Relaxed structures: Bi8Se3Te

In Bi8Se3Te, every Bi atom was replaced by Sc, Mo or Sb. Each began in the structure of Bi8Se3Te, and the atoms and the lattice relaxed within its symmetry.

Sc8Se3Te (P3m1), relaxed in PBE+D3(BJ) (VASP):
{"group": "P3m1", "cell": {"a": 3.612, "c": 23.914}, "sites": [["Sc", "1a", 0, 0, 0.4528], ["Sc", "1a", 0, 0, 0.6966], ["Sc", "1a", 0, 0, 0.941], ["Sc", "1b", "1/3", "2/3", 0.1465], ["Sc", "1b", "1/3", "2/3", 0.8384], ["Sc", "1c", "2/3", "1/3", 0.0456], ["Sc", "1c", "2/3", "1/3", 0.3149], ["Sc", "1c", "2/3", "1/3", 0.5554], ["Se", "1b", "1/3", "2/3", 0.3827], ["Se", "1b", "1/3", "2/3", 0.6271], ["Se", "1c", "2/3", "1/3", 0.7663], ["Te", "1a", 0, 0, 0.2327]]}

Sc8Se3Te (P3m1), relaxed in LDA (SIESTA):
{"group": "P3m1", "cell": {"a": 3.589, "c": 23.575}, "sites": [["Sc", "1a", 0, 0, 0.4526], ["Sc", "1a", 0, 0, 0.6972], ["Sc", "1a", 0, 0, 0.9415], ["Sc", "1b", "1/3", "2/3", 0.1455], ["Sc", "1b", "1/3", "2/3", 0.8393], ["Sc", "1c", "2/3", "1/3", 0.0452], ["Sc", "1c", "2/3", "1/3", 0.3143], ["Sc", "1c", "2/3", "1/3", 0.5557], ["Se", "1b", "1/3", "2/3", 0.3824], ["Se", "1b", "1/3", "2/3", 0.6274], ["Se", "1c", "2/3", "1/3", 0.7671], ["Te", "1a", 0, 0, 0.2318]]}

Mo8Se3Te (P3m1), unstable to distortion according to a learned potential, relaxed in PBE+D3(BJ) (VASP):
{"group": "P3m1", "cell": {"a": 3.102, "c": 24.126}, "sites": [["Mo", "1a", 0, 0, 0.4685], ["Mo", "1a", 0, 0, 0.7097], ["Mo", "1a", 0, 0, 0.9538], ["Mo", "1b", "1/3", "2/3", 0.1156], ["Mo", "1b", "1/3", "2/3", 0.8757], ["Mo", "1c", "2/3", "1/3", 0.0364], ["Mo", "1c", "2/3", "1/3", 0.2979], ["Mo", "1c", "2/3", "1/3", 0.5384], ["Se", "1b", "1/3", "2/3", 0.3719], ["Se", "1b", "1/3", "2/3", 0.6344], ["Se", "1c", "2/3", "1/3", 0.7893], ["Te", "1a", 0, 0, 0.2083]]}

Mo8Se3Te (P3m1), unstable to distortion according to a learned potential, relaxed in LDA (SIESTA):
{"group": "P3m1", "cell": {"a": 3.109, "c": 24.102}, "sites": [["Mo", "1a", 0, 0, 0.4694], ["Mo", "1a", 0, 0, 0.7108], ["Mo", "1a", 0, 0, 0.9542], ["Mo", "1b", "1/3", "2/3", 0.1132], ["Mo", "1b", "1/3", "2/3", 0.8782], ["Mo", "1c", "2/3", "1/3", 0.0363], ["Mo", "1c", "2/3", "1/3", 0.2968], ["Mo", "1c", "2/3", "1/3", 0.5373], ["Se", "1b", "1/3", "2/3", 0.3703], ["Se", "1b", "1/3", "2/3", 0.6361], ["Se", "1c", "2/3", "1/3", 0.79], ["Te", "1a", 0, 0, 0.2074]]}

Sb8Se3Te (P3m1), relaxed in r2SCAN+D3(BJ) (VASP):
{"group": "P3m1", "cell": {"a": 4.145, "c": 23.237}, "sites": [["Sb", "1a", 0, 0, 0.4698], ["Sb", "1a", 0, 0, 0.7067], ["Sb", "1a", 0, 0, 0.9408], ["Sb", "1b", "1/3", "2/3", 0.1153], ["Sb", "1b", "1/3", "2/3", 0.8712], ["Sb", "1c", "2/3", "1/3", 0.0455], ["Sb", "1c", "2/3", "1/3", 0.3028], ["Sb", "1c", "2/3", "1/3", 0.5384], ["Se", "1b", "1/3", "2/3", 0.3721], ["Se", "1b", "1/3", "2/3", 0.638], ["Se", "1c", "2/3", "1/3", 0.7767], ["Te", "1a", 0, 0, 0.2228]]}

Sb8Se3Te (P3m1), relaxed in PBE+D3(BJ) (VASP):
{"group": "P3m1", "cell": {"a": 4.136, "c": 22.738}, "sites": [["Sb", "1a", 0, 0, 0.4681], ["Sb", "1a", 0, 0, 0.7067], ["Sb", "1a", 0, 0, 0.9437], ["Sb", "1b", "1/3", "2/3", 0.1171], ["Sb", "1b", "1/3", "2/3", 0.8706], ["Sb", "1c", "2/3", "1/3", 0.0437], ["Sb", "1c", "2/3", "1/3", 0.3022], ["Sb", "1c", "2/3", "1/3", 0.5399], ["Se", "1b", "1/3", "2/3", 0.3736], ["Se", "1b", "1/3", "2/3", 0.6358], ["Se", "1c", "2/3", "1/3", 0.7794], ["Te", "1a", 0, 0, 0.2192]]}

Sb8Se3Te (P3m1), relaxed in LDA (SIESTA):
{"group": "P3m1", "cell": {"a": 4.151, "c": 22.549}, "sites": [["Sb", "1a", 0, 0, 0.4684], ["Sb", "1a", 0, 0, 0.7065], ["Sb", "1a", 0, 0, 0.9436], ["Sb", "1b", "1/3", "2/3", 0.1172], ["Sb", "1b", "1/3", "2/3", 0.8708], ["Sb", "1c", "2/3", "1/3", 0.044], ["Sb", "1c", "2/3", "1/3", 0.3022], ["Sb", "1c", "2/3", "1/3", 0.5397], ["Se", "1b", "1/3", "2/3", 0.3743], ["Se", "1b", "1/3", "2/3", 0.6351], ["Se", "1c", "2/3", "1/3", 0.7793], ["Te", "1a", 0, 0, 0.219]]}

Sb8Se3Te (P3m1), held on the lattice of Bi8Se3Te, relaxed in r2SCAN+D3(BJ) (VASP):
{"group": "P3m1", "cell": {"a": 4.266, "c": 24.199}, "sites": [["Sb", "1a", 0, 0, 0.4743], ["Sb", "1a", 0, 0, 0.7016], ["Sb", "1a", 0, 0, 0.9304], ["Sb", "1b", "1/3", "2/3", 0.1076], ["Sb", "1b", "1/3", "2/3", 0.8658], ["Sb", "1c", "2/3", "1/3", 0.043], ["Sb", "1c", "2/3", "1/3", 0.3144], ["Sb", "1c", "2/3", "1/3", 0.5386], ["Se", "1b", "1/3", "2/3", 0.3807], ["Se", "1b", "1/3", "2/3", 0.6366], ["Se", "1c", "2/3", "1/3", 0.7663], ["Te", "1a", 0, 0, 0.2408]]}

Sb8Se3Te (P3m1), held on the lattice of Bi8Se3Te, relaxed in PBE+D3(BJ) (VASP):
{"group": "P3m1", "cell": {"a": 4.227, "c": 24.088}, "sites": [["Sb", "1a", 0, 0, 0.471], ["Sb", "1a", 0, 0, 0.7053], ["Sb", "1a", 0, 0, 0.9364], ["Sb", "1b", "1/3", "2/3", 0.114], ["Sb", "1b", "1/3", "2/3", 0.8689], ["Sb", "1c", "2/3", "1/3", 0.0466], ["Sb", "1c", "2/3", "1/3", 0.3057], ["Sb", "1c", "2/3", "1/3", 0.5381], ["Se", "1b", "1/3", "2/3", 0.3736], ["Se", "1b", "1/3", "2/3", 0.6383], ["Se", "1c", "2/3", "1/3", 0.7736], ["Te", "1a", 0, 0, 0.2284]]}

Sb8Se3Te (P3m1), held on the lattice of Bi8Se3Te, relaxed in LDA (SIESTA):
{"group": "P3m1", "cell": {"a": 4.228, "c": 23.766}, "sites": [["Sb", "1a", 0, 0, 0.4706], ["Sb", "1a", 0, 0, 0.7054], ["Sb", "1a", 0, 0, 0.9375], ["Sb", "1b", "1/3", "2/3", 0.1156], ["Sb", "1b", "1/3", "2/3", 0.8696], ["Sb", "1c", "2/3", "1/3", 0.0476], ["Sb", "1c", "2/3", "1/3", 0.3046], ["Sb", "1c", "2/3", "1/3", 0.5377], ["Se", "1b", "1/3", "2/3", 0.3732], ["Se", "1b", "1/3", "2/3", 0.6375], ["Se", "1c", "2/3", "1/3", 0.7746], ["Te", "1a", 0, 0, 0.2261]]}
